Relaxed structures: Hf2NiAl3

In Hf2NiAl3, every Hf atom was replaced by Sc, Ti or Nb. Each began in the structure of Hf2NiAl3, and the atoms and the lattice relaxed within its symmetry.

Hf2NiAl3 (R-3m), relaxed in r2SCAN (our DFT code):
{"group": "R-3m", "cell": {"a": 5.215, "c": 12.297}, "sites": [["Al", "9d", 0, 0.5, 0.5], ["Hf", "6c", 0, 0, 0.3734], ["Ni", "3a", 0, 0, 0]]}

Hf2NiAl3 (R-3m), relaxed in PBEsol (our DFT code):
{"group": "R-3m", "cell": {"a": 5.201, "c": 12.216}, "sites": [["Al", "9d", 0, 0.5, 0.5], ["Hf", "6c", 0, 0, 0.3735], ["Ni", "3a", 0, 0, 0]]}

Hf2NiAl3 (R-3m), relaxed in TM (VASP):
{"group": "R-3m", "cell": {"a": 5.187, "c": 12.255}, "sites": [["Al", "9d", 0, 0.5, 0.5], ["Hf", "6c", 0, 0, 0.3734], ["Ni", "3a", 0, 0, 0]]}

Hf2NiAl3 (R-3m), relaxed in HSE06 (our DFT code):
{"group": "R-3m", "cell": {"a": 5.242, "c": 12.259}, "sites": [["Al", "9d", 0, 0.5, 0.5], ["Hf", "6c", 0, 0, 0.3734], ["Ni", "3a", 0, 0, 0]]}

Hf2NiAl3 (R-3m), relaxed in LDA (SIESTA):
{"group": "R-3m", "cell": {"a": 5.141, "c": 12.072}, "sites": [["Al", "9d", 0, 0.5, 0.5], ["Hf", "6c", 0, 0, 0.3735], ["Ni", "3a", 0, 0, 0]]}

Sc2NiAl3 (R-3m), relaxed in PBEsol (our DFT code):
{"group": "R-3m", "cell": {"a": 5.27, "c": 12.257}, "sites": [["Al", "9d", 0, 0.5, 0.5], ["Ni", "3a", 0, 0, 0], ["Sc", "6c", 0, 0, 0.3745]]}

Sc2NiAl3 (R-3m), relaxed in TM (VASP):
{"group": "R-3m", "cell": {"a": 5.266, "c": 12.323}, "sites": [["Al", "9d", 0, 0.5, 0.5], ["Ni", "3a", 0, 0, 0], ["Sc", "6c", 0, 0, 0.3743]]}

Sc2NiAl3 (R-3m), relaxed in HSE06 (our DFT code):
{"group": "R-3m", "cell": {"a": 5.304, "c": 12.339}, "sites": [["Al", "9d", 0, 0.5, 0.5], ["Ni", "3a", 0, 0, 0], ["Sc", "6c", 0, 0, 0.3743]]}

Ti2NiAl3 (R-3m), relaxed in PBEsol (our DFT code):
{"group": "R-3m", "cell": {"a": 5.089, "c": 11.683}, "sites": [["Al", "9d", 0, 0.5, 0.5], ["Ni", "3a", 0, 0, 0], ["Ti", "6c", 0, 0, 0.3755]]}

Ti2NiAl3 (R-3m), relaxed in HSE06 (our DFT code):
{"group": "R-3m", "cell": {"a": 5.108, "c": 11.68}, "sites": [["Al", "9d", 0, 0.5, 0.5], ["Ni", "3a", 0, 0, 0], ["Ti", "6c", 0, 0, 0.3761]]}

Nb2NiAl3 (R-3m), relaxed in TM (VASP):
{"group": "R-3m", "cell": {"a": 5.087, "c": 11.772}, "sites": [["Al", "9d", 0, 0.5, 0.5], ["Nb", "6c", 0, 0, 0.3784], ["Ni", "3a", 0, 0, 0]]}

Nb2NiAl3 (R-3m), relaxed in HSE06 (our DFT code):
{"group": "R-3m", "cell": {"a": 5.11, "c": 11.729}, "sites": [["Al", "9d", 0, 0.5, 0.5], ["Nb", "6c", 0, 0, 0.3786], ["Ni", "3a", 0, 0, 0]]}

Ti2NiAl3 (R-3m), held on the lattice of Hf2NiAl3, spin-polarized, relaxed in r2SCAN (our DFT code):
{"group": "R-3m", "cell": {"a": 5.216, "c": 12.296}, "sites": [["Al", "9d", 0, 0.5, 0.5], ["Ni", "3a", 0, 0, 0], ["Ti", "6c", 0, 0, 0.3772]]}

Ti2NiAl3 (R-3m), held on the lattice of Hf2NiAl3, spin-polarized, relaxed in PBEsol (our DFT code):
{"group": "R-3m", "cell": {"a": 5.201, "c": 12.216}, "sites": [["Al", "9d", 0, 0.5, 0.5], ["Ni", "3a", 0, 0, 0], ["Ti", "6c", 0, 0, 0.3749]]}

Ti2NiAl3 (R-3m), held on the lattice of Hf2NiAl3, spin-polarized, relaxed in TM (VASP):
{"group": "R-3m", "cell": {"a": 5.187, "c": 12.254}, "sites": [["Al", "9d", 0, 0.5, 0.5], ["Ni", "3a", 0, 0, 0], ["Ti", "6c", 0, 0, 0.3739]]}

Ti2NiAl3 (R-3m), held on the lattice of Hf2NiAl3, spin-polarized, relaxed in HSE06 (our DFT code):
{"group": "R-3m", "cell": {"a": 5.242, "c": 12.261}, "sites": [["Al", "9d", 0, 0.5, 0.5], ["Ni", "3a", 0, 0, 0], ["Ti", "6c", 0, 0, 0.3778]]}
